Relaxed structures from a DFT study of C on N's site in Ta3N5 (Cmcm)

They can include metastable forms and reference structures, such as a clean host or a free molecule. Learned potentials proposed many of the starting structures, and made any amorphous part.

A periodic cell (CN49Ta30, charge -1), relaxed in r2SCAN:
80
Lattice="0 -10.2616 0 0 0 10.2984 -9.6807 -5.1308 0" pbc="T T T"
Ta -7.748 -11.624 0.611
Ta -3.876 -11.629 0.622
Ta -5.796 -6.497 0.622
Ta -1.925 -6.497 0.613
N -5.821 -12.233 0.748
N -7.724 -7.099 0.73
N -3.863 -7.103 0.747
N -1.961 -1.97 0.728
Ta 0.001 -1.403 0.664
N -0.001 -7.093 0.759
N -7.742 -9.778 1.221
N -3.88 -9.773 1.226
N -0.004 -9.779 1.226
N -5.807 -4.642 1.226
N -1.953 -4.648 1.218
N -7.752 -12.694 2.572
Ta -7.751 -8.233 2.569
Ta -3.878 -8.235 2.571
Ta -0.011 -8.249 2.572
N -1.939 -7.561 2.57
N -5.788 -7.514 2.572
Ta -5.827 -3.103 2.571
Ta -1.956 -3.106 2.574
N -3.903 -2.379 2.572
C -0.01 -2.424 2.575
N -9.678 -14.911 3.921
N -7.734 -9.778 3.926
N -3.875 -9.774 3.92
N -5.801 -4.642 3.92
N -1.95 -4.647 3.926
N -5.822 -12.233 4.393
N -7.725 -7.099 4.411
N -3.865 -7.105 4.393
N -0.003 -7.093 4.381
N -1.961 -1.972 4.415
Ta -7.75 -11.624 4.534
Ta -3.879 -11.628 4.526
Ta -5.801 -6.497 4.525
Ta -1.93 -6.493 4.533
Ta 0 -1.403 4.486
Ta -7.741 -8.889 5.763
Ta -3.866 -8.892 5.765
Ta 0.001 -8.919 5.758
Ta -5.812 -3.762 5.765
Ta -1.938 -3.757 5.768
N -7.746 -13.428 5.912
N -9.676 -8.299 5.904
N -5.797 -8.292 5.916
N -1.927 -8.298 5.912
N -3.877 -3.163 5.918
N -7.745 -10.744 6.375
N -3.883 -10.742 6.374
N -5.801 -5.611 6.374
N -1.932 -5.614 6.374
N 0 -0.487 6.379
N -9.673 -12.953 7.72
N -5.808 -12.96 7.723
Ta -7.739 -12.283 7.723
Ta -3.863 -12.281 7.724
N -7.735 -7.823 7.724
N -3.859 -7.827 7.722
Ta -1.91 -7.152 7.723
Ta -9.665 -7.14 7.723
Ta -5.787 -7.15 7.723
N -1.931 -2.694 7.719
N -7.738 -10.743 9.068
N -3.875 -10.743 9.067
N -9.675 -5.619 9.064
N -5.795 -5.612 9.068
N -1.928 -5.615 9.067
N -7.747 -13.431 9.533
N -9.678 -8.301 9.541
N -5.797 -8.294 9.531
N -1.928 -8.299 9.535
N -3.877 -3.164 9.53
Ta -7.744 -8.885 9.678
Ta -3.869 -8.893 9.676
Ta -0.001 -8.919 9.684
Ta -5.816 -3.762 9.675
Ta -1.941 -3.76 9.678

A periodic cell (CN49Ta30, charge +1), relaxed in r2SCAN:
80
Lattice="0 -10.2616 0 0 0 10.2984 -9.6807 -5.1308 0" pbc="T T T"
Ta -9.488 -6.399 0.491
Ta -7.79 -11.57 0.601
Ta -5.753 -6.48 0.628
Ta -1.946 -6.535 0.641
N -5.824 -12.128 0.739
Ta -3.996 -11.675 0.698
N -7.66 -7.058 0.742
N -0.013 -7.071 0.737
N -3.862 -7.126 0.765
N -9.453 -14.829 1.158
N -3.898 -9.791 1.239
N -7.809 -9.74 1.191
N -5.803 -4.614 1.199
N -2.003 -4.638 1.16
N -1.364 -1.778 1.585
C -0.234 -2.439 2.325
N -7.753 -12.659 2.542
Ta -7.924 -8.162 2.539
N -3.926 -2.478 2.513
Ta -3.924 -8.271 2.577
Ta 0.001 -8.259 2.55
N -5.828 -7.563 2.572
N -1.942 -7.576 2.566
Ta -5.874 -3.148 2.592
Ta -2.115 -3.348 2.659
N -7.819 -9.759 3.898
N -3.878 -9.8 3.937
N -0.057 -9.791 3.89
N -5.821 -4.66 3.915
N -1.89 -4.736 4.008
N -7.819 -7.087 4.339
N -9.667 -12.258 4.387
N -5.811 -12.238 4.375
N -3.894 -7.121 4.393
N -1.988 -2.036 4.422
Ta -7.746 -11.606 4.507
Ta -5.847 -6.543 4.494
Ta -0.085 -1.372 4.54
Ta -3.883 -11.634 4.573
Ta -1.94 -6.594 4.562
Ta -9.65 -14.02 5.737
Ta -7.777 -8.894 5.727
Ta -3.903 -8.897 5.769
Ta -5.798 -3.789 5.758
Ta -1.955 -3.802 5.816
N -7.72 -13.424 5.918
N -5.837 -8.286 5.886
N -1.933 -8.328 5.902
N -3.877 -3.184 5.939
N -0.022 -3.167 5.927
N -7.722 -10.734 6.35
N -9.675 -5.611 6.344
N -3.894 -10.753 6.393
N -1.985 -5.665 6.4
N -5.83 -5.63 6.357
N -9.658 -12.953 7.702
Ta -7.708 -12.272 7.703
N -3.88 -7.862 7.709
N -7.751 -7.797 7.722
Ta -1.939 -7.199 7.697
Ta -9.668 -7.132 7.703
Ta -5.8 -7.148 7.709
N -1.935 -2.732 7.729
N -5.764 -12.954 7.751
Ta -3.838 -12.255 7.758
N -7.745 -10.72 9.037
N -1.905 -5.649 9.041
N -0.045 -0.409 8.986
N -3.774 -10.762 9.112
N -5.736 -5.595 9.058
N -7.702 -13.384 9.528
N -5.797 -8.292 9.53
Ta -9.657 -13.947 9.635
N -1.937 -8.268 9.55
Ta -1.891 -3.857 9.589
Ta -5.781 -3.753 9.64
N -0.016 -3.103 9.554
Ta -7.73 -8.884 9.654
Ta -3.868 -8.914 9.7
N -3.786 -3.107 9.661

A periodic cell (CN49Ta30, charge +3), relaxed in r2SCAN:
80
Lattice="0 -10.2616 0 0 0 10.2984 -9.6807 -5.1308 0" pbc="T T T"
Ta -0.042 -1.31 0.524
Ta -7.68 -11.636 0.601
Ta -3.87 -11.628 0.617
Ta -1.921 -6.634 0.573
Ta -5.868 -6.514 0.668
N -9.638 -12.267 0.755
N -5.772 -12.266 0.77
N -3.896 -7.023 0.797
N -1.922 -2.125 0.804
N -7.873 -7.102 0.858
N -7.425 -9.813 1.142
N -3.827 -9.768 1.228
N -0.081 -9.778 1.244
N -5.872 -4.657 1.238
N -1.015 -4.685 1.521
C -0.042 -4.104 1.962
N -7.766 -12.675 2.59
Ta -7.844 -8.301 2.595
Ta -3.922 -8.232 2.578
Ta -0.02 -8.228 2.577
N -5.843 -7.616 2.566
N -1.945 -7.484 2.583
Ta -5.88 -3.127 2.584
N -3.929 -2.458 2.608
Ta -2.098 -3.041 2.741
N -7.842 -9.777 3.939
N -3.879 -9.75 3.942
N -0.017 -9.736 3.948
N -5.833 -4.634 3.936
N -2.137 -4.616 3.95
N -7.812 -7.078 4.295
N -1.891 -1.884 4.291
N -5.827 -12.198 4.39
N -3.91 -7.083 4.379
N -0.033 -7.075 4.404
Ta -7.772 -11.633 4.542
Ta -5.852 -6.493 4.507
Ta -1.988 -6.512 4.526
Ta -3.942 -11.577 4.56
Ta -9.66 -6.403 4.635
Ta -7.762 -8.894 5.774
Ta -3.906 -8.847 5.775
Ta -0.017 -8.802 5.781
Ta -5.814 -3.748 5.769
Ta -1.954 -3.749 5.786
N -7.755 -13.39 5.908
N -5.834 -8.265 5.889
N -1.965 -8.201 5.929
N -3.868 -3.109 5.912
N -0.024 -3.122 5.941
N -7.737 -10.722 6.38
N -3.901 -10.703 6.386
N -5.822 -5.596 6.361
N -1.916 -5.561 6.411
N -9.662 -5.549 6.405
N -5.816 -12.934 7.718
Ta -7.744 -12.257 7.724
Ta -3.938 -12.23 7.72
N -7.717 -7.794 7.701
N -3.866 -7.795 7.746
N -0.033 -7.801 7.748
Ta -9.589 -7.125 7.709
Ta -5.793 -7.098 7.724
Ta -1.95 -7.071 7.723
N -1.949 -2.67 7.729
N -7.789 -10.746 9.046
N -3.876 -10.719 9.092
N -5.835 -5.618 9.097
N -0.014 -0.443 9.071
N -1.981 -5.516 9.229
N -7.73 -13.422 9.522
N -9.643 -8.267 9.472
Ta -1.919 -3.595 9.473
N -3.878 -3.14 9.537
N -5.812 -8.26 9.55
N -1.946 -8.189 9.607
Ta -9.649 -13.96 9.694
Ta -7.717 -8.922 9.678
Ta -3.918 -8.871 9.698
Ta -5.804 -3.777 9.694

A periodic cell (CN49Ta30, atomic moments summing to 0.7 μB), relaxed in r2SCAN:
80
Lattice="0 -10.2616 0 0 0 10.2984 -9.6807 -5.1308 0" pbc="T T T"
Ta -7.744 -11.626 0.614
Ta -3.878 -11.629 0.621
Ta -5.799 -6.497 0.619
Ta -1.931 -6.496 0.615
N -7.727 -7.1 0.729
N -3.865 -7.104 0.749
Ta -9.68 -6.534 0.651
N -1.958 -1.973 0.728
N -5.819 -12.234 0.75
N -0.002 -7.103 0.758
N -7.732 -9.777 1.22
N -3.879 -9.775 1.224
N -0.004 -9.782 1.22
N -5.809 -4.643 1.225
N -1.957 -4.648 1.22
N -7.754 -12.693 2.572
Ta -0.011 -8.254 2.571
Ta -7.732 -8.24 2.567
Ta -3.874 -8.24 2.569
N -1.938 -7.562 2.573
N -5.791 -7.521 2.569
Ta -5.828 -3.107 2.57
Ta -1.965 -3.109 2.567
N -3.9 -2.384 2.572
C -0.007 -2.413 2.568
N -9.671 -14.908 3.93
N -7.728 -9.778 3.924
N -3.865 -9.773 3.922
N -5.808 -4.644 3.922
N -1.941 -4.645 3.924
N -5.818 -12.234 4.391
N -7.733 -7.11 4.41
N -3.87 -7.102 4.39
N -0.004 -7.095 4.382
N -1.955 -1.973 4.409
Ta -7.751 -11.627 4.53
Ta -3.879 -11.628 4.522
Ta -5.804 -6.498 4.525
Ta -1.934 -6.492 4.529
Ta -0.003 -1.398 4.492
Ta -9.678 -14.036 5.769
Ta -7.738 -8.89 5.77
Ta -3.866 -8.895 5.769
Ta -5.813 -3.766 5.768
Ta -1.939 -3.757 5.775
N -7.744 -13.425 5.912
N -9.676 -8.289 5.91
N -5.796 -8.295 5.917
N -1.926 -8.287 5.911
N -3.875 -3.163 5.915
N -7.753 -10.745 6.373
N -3.883 -10.744 6.374
N -5.803 -5.614 6.374
N -1.941 -5.612 6.374
N -0.01 -0.485 6.388
N -9.672 -12.962 7.724
N -5.808 -12.96 7.722
Ta -7.736 -12.281 7.727
Ta -3.868 -12.28 7.724
N -7.734 -7.832 7.722
N -3.859 -7.828 7.722
Ta -1.917 -7.15 7.727
Ta -9.667 -7.148 7.723
Ta -5.786 -7.149 7.725
N -1.932 -2.703 7.721
N -7.741 -10.743 9.068
N -3.877 -10.742 9.067
N -9.674 -5.617 9.065
N -5.795 -5.611 9.067
N -1.92 -5.615 9.069
N -7.745 -13.422 9.536
N -9.677 -8.292 9.539
N -5.798 -8.293 9.53
N -1.929 -8.295 9.534
N -3.876 -3.164 9.528
Ta -7.741 -8.886 9.673
Ta -3.87 -8.892 9.675
Ta -0.001 -8.896 9.687
Ta -5.813 -3.761 9.675
Ta -1.942 -3.755 9.673

A periodic cell (CN49Ta30, charge +2, atomic moments summing to 0.6 μB), relaxed in r2SCAN:
80
Lattice="0 -10.2616 0 0 0 10.2984 -9.6807 -5.1308 0" pbc="T T T"
Ta -9.427 -6.367 0.468
Ta -7.812 -11.578 0.599
Ta -5.735 -6.465 0.605
N -5.852 -12.122 0.736
Ta -4.039 -11.666 0.678
N -7.633 -7.07 0.727
N -0.022 -7.075 0.744
Ta -1.95 -6.524 0.651
N -3.863 -7.124 0.776
N -9.487 -14.831 1.164
N -3.872 -9.792 1.238
N -7.819 -9.734 1.19
N -5.805 -4.607 1.193
N -1.981 -4.617 1.159
N -1.263 -1.858 1.572
C -0.23 -2.441 2.33
N -7.757 -12.666 2.547
Ta -7.798 -8.197 2.529
N -3.927 -2.461 2.498
Ta -3.902 -8.277 2.584
Ta -0.003 -8.261 2.565
N -5.826 -7.583 2.575
N -1.942 -7.573 2.574
Ta -5.879 -3.153 2.597
Ta -2.137 -3.349 2.688
N -7.765 -9.767 3.894
N -3.875 -9.799 3.937
N -0.051 -9.798 3.893
N -5.82 -4.662 3.915
N -1.931 -4.741 4.014
N -7.831 -7.095 4.319
N -9.671 -12.26 4.394
N -5.81 -12.245 4.378
N -3.902 -7.121 4.393
N -1.99 -2.032 4.414
Ta -7.741 -11.614 4.51
Ta -5.851 -6.535 4.512
Ta -3.887 -11.63 4.575
Ta -1.949 -6.598 4.574
Ta -0.086 -1.368 4.573
Ta -9.655 -14.008 5.737
Ta -7.777 -8.903 5.727
Ta -3.908 -8.895 5.771
Ta -5.799 -3.783 5.762
Ta -1.957 -3.804 5.826
N -7.724 -13.423 5.918
N -5.843 -8.286 5.888
N -1.939 -8.324 5.904
N -3.879 -3.184 5.943
N -0.022 -3.17 5.926
N -0.025 -0.482 6.343
N -3.896 -10.752 6.39
N -7.739 -10.74 6.352
N -1.974 -5.662 6.408
N -5.847 -5.629 6.354
N -9.664 -12.957 7.702
Ta -7.714 -12.271 7.702
N -3.884 -7.861 7.705
N -7.754 -7.808 7.721
Ta -5.801 -7.152 7.707
Ta -1.95 -7.198 7.7
Ta -9.672 -7.14 7.707
N -1.939 -2.727 7.73
N -5.769 -12.954 7.752
Ta -3.843 -12.251 7.753
N -7.771 -10.719 9.042
N -1.93 -5.648 9.047
N -9.667 -5.531 8.973
N -3.811 -10.754 9.102
N -5.728 -5.591 9.051
N -7.71 -13.378 9.534
N -5.796 -8.293 9.523
Ta -9.666 -13.934 9.626
Ta -7.733 -8.879 9.634
N -1.939 -8.259 9.552
Ta -1.9 -3.857 9.578
Ta -5.79 -3.746 9.632
N -0.022 -3.086 9.558
Ta -3.868 -8.911 9.698
N -3.788 -3.097 9.671

A periodic cell (CN49Ta30, charge +5), relaxed in r2SCAN:
80
Lattice="0 -10.2616 0 0 0 10.2984 -9.6807 -5.1308 0" pbc="T T T"
Ta -9.68 -6.563 0.523
Ta -7.698 -11.667 0.575
Ta -3.859 -11.663 0.583
Ta -5.82 -6.533 0.583
Ta -1.98 -6.53 0.582
N -0.002 -7.176 0.691
N -3.9 -7.127 0.746
N -5.782 -12.259 0.753
N -7.825 -7.15 0.953
N -1.859 -2.01 0.956
N -7.736 -9.837 1.194
N -3.816 -9.822 1.21
N -5.88 -4.695 1.208
N -1.93 -4.7 1.194
N -0.006 -9.819 1.482
N -7.752 -12.628 2.565
Ta -7.45 -8.38 2.57
Ta -3.783 -8.326 2.572
Ta -0.005 -8.005 2.555
N -5.703 -7.733 2.566
N -1.94 -7.477 2.564
Ta -5.906 -3.196 2.567
Ta -2.221 -3.241 2.57
N -3.975 -2.617 2.567
C 0 -0.251 2.644
N -0.01 -9.756 3.788
N -3.796 -9.823 3.927
N -5.866 -4.696 3.926
N -1.913 -4.694 3.948
N -7.727 -9.832 3.95
N -7.821 -7.152 4.196
N -1.867 -2.015 4.201
N -5.783 -12.264 4.381
N -3.902 -7.132 4.386
N -0.004 -7.13 4.42
Ta -7.709 -11.663 4.556
Ta -3.866 -11.665 4.563
Ta -5.823 -6.533 4.558
Ta -1.974 -6.524 4.554
Ta -0.003 -1.433 4.625
Ta -7.751 -8.946 5.773
Ta -3.894 -8.919 5.756
Ta 0 -8.833 5.833
Ta -5.784 -3.792 5.757
Ta -1.931 -3.812 5.774
N -7.729 -13.444 5.911
N -5.843 -8.317 5.894
N -1.945 -8.313 5.915
N -9.679 -8.234 5.882
N -3.836 -3.181 5.886
N -9.679 -5.59 6.346
N -7.747 -10.766 6.39
N -3.859 -10.78 6.362
N -5.839 -5.653 6.362
N -1.964 -5.632 6.391
N -9.678 -13.035 7.708
N -5.763 -12.989 7.718
Ta -7.641 -12.299 7.711
N -7.78 -7.859 7.721
N -3.911 -7.86 7.717
Ta -5.847 -7.176 7.72
Ta -2.026 -7.17 7.712
Ta -9.67 -7.134 7.722
N -1.898 -2.723 7.722
Ta -3.816 -2.038 7.723
N -7.743 -10.768 9.038
N -1.945 -5.635 9.037
N -3.845 -10.782 9.075
N -5.816 -5.653 9.074
N -9.675 -5.579 9.133
N -7.72 -13.445 9.521
Ta -0.002 -8.787 9.511
N -5.851 -8.317 9.549
N -1.958 -8.316 9.518
N -3.831 -3.182 9.557
N 0 -3.102 9.566
Ta -7.758 -8.951 9.665
Ta -3.902 -8.917 9.676
Ta -5.781 -3.791 9.67
Ta -1.927 -3.821 9.661

A periodic cell (CN49Ta30, charge +4, atomic moments summing to 0.5 μB), relaxed in r2SCAN:
80
Lattice="0 -10.2616 0 0 0 10.2984 -9.6807 -5.1308 0" pbc="T T T"
Ta -7.701 -11.667 0.58
Ta -3.857 -11.662 0.594
Ta -9.679 -6.596 0.573
Ta -5.824 -6.527 0.596
Ta -1.979 -6.534 0.586
N -0.002 -7.169 0.698
N -3.896 -7.136 0.743
N -5.787 -12.262 0.751
N -7.789 -7.141 0.895
N -1.89 -2.001 0.899
N -7.737 -9.835 1.196
N -3.833 -9.817 1.217
N -5.852 -4.686 1.216
N -1.94 -4.701 1.196
N -9.678 -14.938 1.456
N -7.745 -12.638 2.568
Ta -7.548 -8.355 2.569
Ta -3.826 -8.301 2.571
Ta -0.007 -8.001 2.559
N -5.751 -7.691 2.568
N -1.948 -7.494 2.566
C -9.68 -5.367 2.622
Ta -5.865 -3.166 2.568
Ta -2.131 -3.218 2.57
N -3.93 -2.577 2.57
N -0.005 -9.765 3.777
N -7.737 -9.83 3.947
N -3.824 -9.818 3.921
N -5.841 -4.687 3.921
N -1.927 -4.697 3.945
N -7.786 -7.139 4.247
N -1.897 -2.005 4.25
N -5.791 -12.267 4.386
N -3.895 -7.139 4.391
N -0.005 -7.135 4.422
Ta -3.862 -11.663 4.547
Ta -5.824 -6.527 4.547
Ta -7.712 -11.664 4.556
Ta -1.973 -6.527 4.554
Ta -0.001 -1.465 4.564
Ta -7.752 -8.941 5.771
Ta -3.895 -8.921 5.755
Ta 0 -8.851 5.845
Ta -5.783 -3.793 5.755
Ta -1.93 -3.809 5.773
N -7.733 -13.448 5.914
N -5.837 -8.321 5.901
N -1.942 -8.32 5.915
N -3.842 -3.186 5.893
N 0.001 -3.12 5.878
N -9.674 -5.611 6.317
N -7.744 -10.768 6.391
N -3.855 -10.78 6.361
N -5.834 -5.65 6.363
N -1.953 -5.637 6.392
N -9.678 -13.059 7.715
N -5.77 -12.981 7.719
Ta -7.649 -12.304 7.715
N -7.777 -7.854 7.721
N -3.903 -7.854 7.717
Ta -5.84 -7.173 7.719
Ta -2.015 -7.175 7.717
Ta -9.669 -7.129 7.717
N -1.9 -2.721 7.721
Ta -3.821 -2.034 7.721
N -7.749 -10.77 9.042
N -1.942 -5.638 9.041
N -3.851 -10.781 9.076
N -5.819 -5.65 9.075
N 0 -0.474 9.146
N -7.726 -13.451 9.525
Ta -0.001 -8.822 9.528
N -5.841 -8.323 9.541
N -1.951 -8.321 9.523
N -3.838 -3.185 9.549
N 0 -3.115 9.568
Ta -7.755 -8.945 9.666
Ta -3.901 -8.92 9.681
Ta -5.782 -3.793 9.675
Ta -1.931 -3.815 9.664

A periodic cell (CN49Ta30, charge -1), relaxed in r2SCAN:
80
Lattice="0 -10.2616 0 0 0 10.2984 -9.6807 -5.1308 0" pbc="T T T"
Ta -7.732 -11.629 0.61
Ta -3.863 -11.633 0.613
Ta -5.809 -6.503 0.616
Ta -1.937 -6.504 0.617
Ta 0 -1.39 0.602
N -7.738 -7.126 0.747
N -9.677 -12.184 0.758
N -5.799 -12.235 0.756
N -3.881 -7.101 0.752
N -1.946 -1.994 0.751
N -7.73 -9.783 1.225
N -3.872 -9.78 1.223
N -1.954 -4.652 1.224
N -5.809 -4.649 1.223
C -9.67 -14.934 1.275
Ta -0.008 -8.21 2.543
N -7.734 -12.669 2.578
Ta -7.761 -8.243 2.567
Ta -3.884 -8.239 2.57
N -5.811 -7.556 2.573
N -1.952 -7.54 2.571
Ta -5.819 -3.108 2.571
Ta -1.945 -3.114 2.57
N -0.005 -2.463 2.581
N -3.877 -2.426 2.574
N -9.678 -14.894 3.947
N -7.735 -9.776 3.922
N -3.872 -9.777 3.919
N -5.799 -4.647 3.92
N -1.938 -4.647 3.921
N -5.805 -12.233 4.387
N -7.746 -7.093 4.381
N -3.876 -7.103 4.386
N -0.002 -7.072 4.413
N -1.935 -1.964 4.383
Ta -7.746 -11.629 4.531
Ta -3.868 -11.629 4.528
Ta -9.678 -6.48 4.53
Ta -5.807 -6.498 4.527
Ta -1.93 -6.497 4.536
Ta -9.676 -14.019 5.77
Ta -7.743 -8.892 5.762
Ta -3.869 -8.89 5.763
Ta -5.801 -3.76 5.763
Ta -1.927 -3.76 5.763
N -7.731 -13.421 5.907
N -9.673 -8.297 5.905
N -5.803 -8.289 5.906
N -1.935 -8.292 5.91
N -3.863 -3.158 5.905
N -7.735 -10.738 6.375
N -3.873 -10.743 6.37
N -9.677 -5.613 6.375
N -5.8 -5.613 6.37
N -1.939 -5.608 6.374
N -5.796 -12.97 7.717
N -9.668 -12.924 7.706
Ta -7.734 -12.284 7.724
Ta -3.856 -12.284 7.722
N -7.728 -7.829 7.719
N -3.862 -7.836 7.718
Ta -9.663 -7.155 7.732
Ta -5.786 -7.153 7.721
Ta -1.907 -7.154 7.726
N -1.932 -2.701 7.716
N -7.712 -10.748 9.068
N -3.862 -10.747 9.067
N -9.679 -5.63 9.053
N -5.806 -5.617 9.067
N -1.95 -5.62 9.066
N -7.736 -13.424 9.535
N -9.676 -8.357 9.498
N -5.794 -8.294 9.529
N -1.932 -8.29 9.535
N -3.871 -3.162 9.53
Ta -9.677 -14.054 9.732
Ta -7.736 -8.894 9.674
Ta -3.862 -8.894 9.676
Ta -5.813 -3.765 9.676
Ta -1.939 -3.772 9.674

A periodic cell (CN49Ta30, charge +1), relaxed in r2SCAN:
80
Lattice="0 -10.2616 0 0 0 10.2984 -9.6807 -5.1308 0" pbc="T T T"
Ta 0 -1.546 0.509
Ta -7.709 -11.635 0.616
Ta -3.867 -11.631 0.634
Ta -5.814 -6.502 0.636
Ta -1.966 -6.504 0.618
N -5.795 -12.234 0.77
N -7.737 -7.134 0.773
N -3.89 -7.102 0.766
N -0.001 -7.049 0.765
N -1.949 -2.006 0.77
N -7.693 -9.789 1.21
N -3.863 -9.778 1.249
N -1.982 -4.657 1.211
N -5.814 -4.647 1.249
C 0 -9.883 1.487
N -0.007 -2.613 2.532
N -7.738 -12.601 2.596
Ta -7.745 -8.288 2.58
Ta -3.889 -8.224 2.593
Ta -0.013 -8.08 2.559
N -5.798 -7.565 2.589
N -1.954 -7.469 2.591
Ta -1.962 -3.154 2.581
Ta -5.816 -3.095 2.597
N -3.896 -2.428 2.591
N -0.003 -10.095 2.899
N -7.748 -9.806 3.937
N -3.86 -9.762 3.939
N -1.937 -4.672 3.936
N -5.826 -4.632 3.943
N -7.754 -7.087 4.342
Ta -9.677 -6.438 4.328
N -1.929 -1.957 4.349
N -5.807 -12.218 4.419
N -3.878 -7.089 4.414
Ta -3.847 -11.62 4.529
N -0.007 -7.288 4.492
Ta -5.828 -6.49 4.538
Ta -7.723 -11.652 4.57
Ta -1.958 -6.516 4.572
Ta -7.767 -8.893 5.766
Ta -3.898 -8.883 5.78
N -9.675 -8.208 5.834
Ta -5.783 -3.753 5.787
Ta -1.913 -3.757 5.766
N -5.828 -8.282 5.917
N -3.847 -3.15 5.913
N -7.71 -13.424 5.967
N -1.965 -8.287 5.97
Ta 0 -8.719 6.078
N -0.003 -0.401 6.11
N -7.779 -10.734 6.396
N -3.872 -10.734 6.38
N -5.794 -5.605 6.384
N -1.898 -5.6 6.393
N -5.777 -12.929 7.748
Ta -3.831 -12.255 7.721
N -7.764 -7.804 7.708
N -3.891 -7.803 7.749
Ta -9.666 -7.078 7.657
Ta -5.822 -7.129 7.726
N -1.902 -2.667 7.71
N -9.675 -12.968 7.825
Ta -7.668 -12.268 7.781
Ta -1.995 -7.138 7.781
N -7.715 -10.737 9.073
N -3.858 -10.744 9.089
N -9.673 -5.602 9.063
N -5.826 -5.614 9.09
N -1.972 -5.606 9.073
N -9.676 -8.273 9.468
N -5.806 -8.291 9.532
N -3.867 -3.163 9.532
N -7.739 -13.434 9.57
N -1.932 -8.302 9.565
Ta -7.709 -8.892 9.68
Ta -3.865 -8.902 9.713
Ta -5.81 -3.773 9.711
Ta -1.972 -3.761 9.682
Ta -9.677 -14.078 9.909

A periodic cell (CN49Ta30, charge +3), relaxed in r2SCAN:
80
Lattice="0 -10.2616 0 0 0 10.2984 -9.6807 -5.1308 0" pbc="T T T"
Ta -9.679 -6.729 0.549
Ta -7.704 -11.632 0.611
Ta -3.871 -11.624 0.633
Ta -5.803 -6.496 0.624
Ta -1.969 -6.502 0.618
N -0.001 -7.165 0.691
N -5.803 -12.232 0.754
N -7.733 -7.104 0.782
N -3.878 -7.107 0.756
N -1.946 -1.977 0.775
N -7.738 -9.787 1.203
N -3.87 -9.772 1.234
N -1.943 -4.655 1.203
N -5.81 -4.642 1.232
C -0.002 -10.032 1.822
N -7.743 -12.61 2.578
Ta -7.733 -8.282 2.575
Ta -3.892 -8.228 2.579
Ta -0.001 -8.04 2.568
N -5.793 -7.57 2.579
N -1.937 -7.458 2.58
Ta -1.962 -3.155 2.574
Ta -5.804 -3.101 2.58
N -0.004 -2.57 2.558
N -3.889 -2.438 2.577
N -9.676 -15.173 3.129
N -7.76 -9.799 3.942
N -3.86 -9.766 3.925
N -1.915 -4.667 3.942
N -5.815 -4.636 3.928
N -5.809 -12.225 4.401
N -7.738 -7.095 4.35
N -3.873 -7.1 4.4
N -1.944 -1.966 4.356
Ta -3.869 -11.619 4.52
N -0.002 -7.254 4.505
Ta -9.679 -6.649 4.526
Ta -5.807 -6.49 4.526
Ta -7.714 -11.643 4.561
Ta -1.964 -6.513 4.554
Ta -7.732 -8.897 5.768
Ta -3.899 -8.893 5.763
Ta -5.782 -3.763 5.766
Ta -1.955 -3.765 5.769
N -5.824 -8.284 5.916
N -9.678 -8.231 5.864
N -3.854 -3.154 5.914
N -7.718 -13.427 5.958
Ta -0.002 -8.727 6.013
N -1.959 -8.294 5.957
N -0.001 -0.408 6.188
N -7.729 -10.733 6.391
N -3.875 -10.737 6.366
N -5.8 -5.607 6.368
N -1.964 -5.603 6.391
N -5.761 -12.924 7.731
Ta -7.605 -12.244 7.743
Ta -3.824 -12.239 7.722
N -7.784 -7.773 7.711
N -3.913 -7.801 7.732
Ta -5.835 -7.113 7.721
Ta -2.06 -7.11 7.741
Ta -9.668 -7.037 7.699
N -1.89 -2.645 7.711
N 0 -7.816 7.779
N -7.699 -10.739 9.068
N -3.866 -10.739 9.085
N -5.807 -5.608 9.082
N -1.983 -5.61 9.069
N -9.68 -5.569 9.186
N -7.727 -13.433 9.528
N -9.678 -8.292 9.494
N -5.822 -8.285 9.527
N -1.952 -8.304 9.531
N -3.859 -3.158 9.527
Ta -0.006 -8.777 9.576
Ta -7.723 -8.903 9.665
Ta -3.901 -8.898 9.694
Ta -5.785 -3.768 9.695
Ta -1.969 -3.772 9.661

A periodic cell (CN49Ta30, atomic moments summing to 0.7 μB), relaxed in r2SCAN:
80
Lattice="0 -10.2616 0 0 0 10.2984 -9.6807 -5.1308 0" pbc="T T T"
Ta -7.722 -11.636 0.61
Ta -3.861 -11.635 0.61
Ta -9.674 -6.581 0.589
Ta -5.804 -6.505 0.612
Ta -1.942 -6.507 0.617
N -7.729 -7.131 0.744
N -3.875 -7.106 0.747
N -1.946 -2.005 0.745
N -9.676 -12.227 0.757
N -5.797 -12.235 0.75
N -7.725 -9.787 1.216
N -3.865 -9.784 1.221
N -5.808 -4.653 1.221
N -1.946 -4.657 1.218
C -9.676 -14.942 1.305
N -7.725 -12.65 2.577
Ta -7.742 -8.251 2.564
Ta -3.878 -8.242 2.568
Ta -0.005 -8.164 2.559
N -5.805 -7.565 2.57
N -1.954 -7.521 2.573
Ta -5.816 -3.112 2.57
Ta -1.953 -3.12 2.567
N -3.876 -2.436 2.572
N 0 -2.446 2.555
N -9.666 -14.903 3.888
N -7.728 -9.78 3.92
N -3.858 -9.779 3.917
N -1.934 -4.65 3.92
N -5.805 -4.648 3.919
N -9.679 -12.215 4.41
N -5.799 -12.235 4.39
N -7.743 -7.104 4.372
N -3.876 -7.105 4.388
N -1.931 -1.972 4.372
Ta -7.732 -11.629 4.531
Ta -3.863 -11.63 4.525
Ta -9.675 -6.498 4.503
Ta -5.806 -6.499 4.526
Ta -1.938 -6.498 4.535
Ta -9.673 -14.022 5.744
Ta -7.737 -8.897 5.762
Ta -3.864 -8.893 5.759
Ta -5.797 -3.762 5.761
Ta -1.923 -3.765 5.763
N -7.735 -13.423 5.908
N -9.668 -8.292 5.897
N -5.798 -8.296 5.907
N -1.924 -8.293 5.908
N -3.859 -3.165 5.905
N -9.677 -5.616 6.345
N -7.742 -10.745 6.377
N -3.865 -10.746 6.366
N -5.805 -5.615 6.367
N -1.93 -5.614 6.377
N -9.667 -13.009 7.736
N -5.796 -12.961 7.716
Ta -7.722 -12.297 7.721
Ta -3.85 -12.284 7.715
N -7.729 -7.832 7.716
N -3.856 -7.832 7.716
Ta -5.787 -7.153 7.715
Ta -1.919 -7.165 7.727
Ta -9.659 -7.147 7.71
N -1.923 -2.702 7.716
N -7.737 -10.755 9.061
N -3.857 -10.753 9.066
N -9.672 -5.626 9.055
N -5.802 -5.622 9.066
N -1.924 -5.626 9.063
N -7.731 -13.427 9.536
N -9.67 -8.313 9.511
N -5.792 -8.303 9.524
N -1.927 -8.297 9.537
N -3.868 -3.173 9.523
Ta -9.671 -14.053 9.698
Ta -7.722 -8.905 9.662
Ta -3.857 -8.901 9.675
Ta -5.808 -3.772 9.675
Ta -1.947 -3.777 9.666
